Relaxed structures: AgAu3In4O8

In AgAu3In4O8, every In atom was replaced by Ga or Bi. Each began in the structure of AgAu3In4O8, and the atoms and the lattice relaxed within its symmetry.

AgAu3Ga4O8 (R-3m), relaxed in PBEsol:
{"group": "R-3m", "cell": {"a": 5.988, "c": 18.472}, "sites": [["Ag", "3a", 0, 0, 0], ["Au", "9e", 0, 0.5, 0], ["Ga", "3b", 0, 0, 0.5], ["Ga", "9d", 0, 0.5, 0.5], ["O", "6c", 0, 0, 0.1158], ["O", "18h", 0.003, 0.5015, 0.1115]]}

AgAu3Ga4O8 (R-3m), relaxed in r2SCAN:
{"group": "R-3m", "cell": {"a": 5.994, "c": 18.539}, "sites": [["Ag", "3a", 0, 0, 0], ["Au", "9e", 0, 0.5, 0], ["Ga", "3b", 0, 0, 0.5], ["Ga", "9d", 0, 0.5, 0.5], ["O", "6c", 0, 0, 0.1166], ["O", "18h", 0.0034, 0.5017, 0.1119]]}

AgAu3Bi4O8 (R-3m), unstable to distortion according to a learned potential, relaxed in PBEsol:
{"group": "R-3m", "cell": {"a": 7.401, "c": 18.416}, "sites": [["Ag", "3a", 0, 0, 0], ["Au", "9e", 0, 0.5, 0], ["Bi", "3b", 0, 0, 0.5], ["Bi", "9d", 0, 0.5, 0.5], ["O", "6c", 0, 0, 0.1109], ["O", "18h", 0.0018, 0.5009, 0.1084]]}

AgAu3Bi4O8 (R-3m), unstable to distortion according to a learned potential, relaxed in r2SCAN:
{"group": "R-3m", "cell": {"a": 7.415, "c": 18.551}, "sites": [["Ag", "3b", 0, 0, 0.5], ["Au", "9d", 0, 0.5, 0.5], ["Bi", "3a", 0, 0, 0], ["Bi", "9e", 0, 0.5, 0], ["O", "6c", 0, 0, 0.3885], ["O", "18h", 0.0021, 0.501, 0.6084]]}

AgAu3Ga4O8 (R-3m), held on the lattice of AgAu3In4O8, relaxed in HSE06:
{"group": "R-3m", "cell": {"a": 6.629, "c": 18.621}, "sites": [["Ag", "3a", 0, 0, 0], ["Au", "9e", 0, 0.5, 0], ["Ga", "3b", 0, 0, 0.5], ["Ga", "9d", 0, 0.5, 0.5], ["O", "6c", 0, 0, 0.122], ["O", "18h", 0.0071, 0.5035, 0.1134]]}

AgAu3Ga4O8 (R-3m), held on the lattice of AgAu3In4O8, relaxed in PBEsol:
{"group": "R-3m", "cell": {"a": 6.6, "c": 18.617}, "sites": [["Ag", "3b", 0, 0, 0.5], ["Au", "9d", 0, 0.5, 0.5], ["Ga", "3a", 0, 0, 0], ["Ga", "9e", 0, 0.5, 0], ["O", "6c", 0, 0, 0.3798], ["O", "18h", 0.0059, 0.503, 0.6131]]}

AgAu3Ga4O8 (R-3m), held on the lattice of AgAu3In4O8, relaxed in r2SCAN:
{"group": "R-3m", "cell": {"a": 6.612, "c": 18.702}, "sites": [["Ag", "3b", 0, 0, 0.5], ["Au", "9d", 0, 0.5, 0.5], ["Ga", "3a", 0, 0, 0], ["Ga", "9e", 0, 0.5, 0], ["O", "6c", 0, 0, 0.3787], ["O", "18h", 0.0066, 0.5033, 0.6136]]}
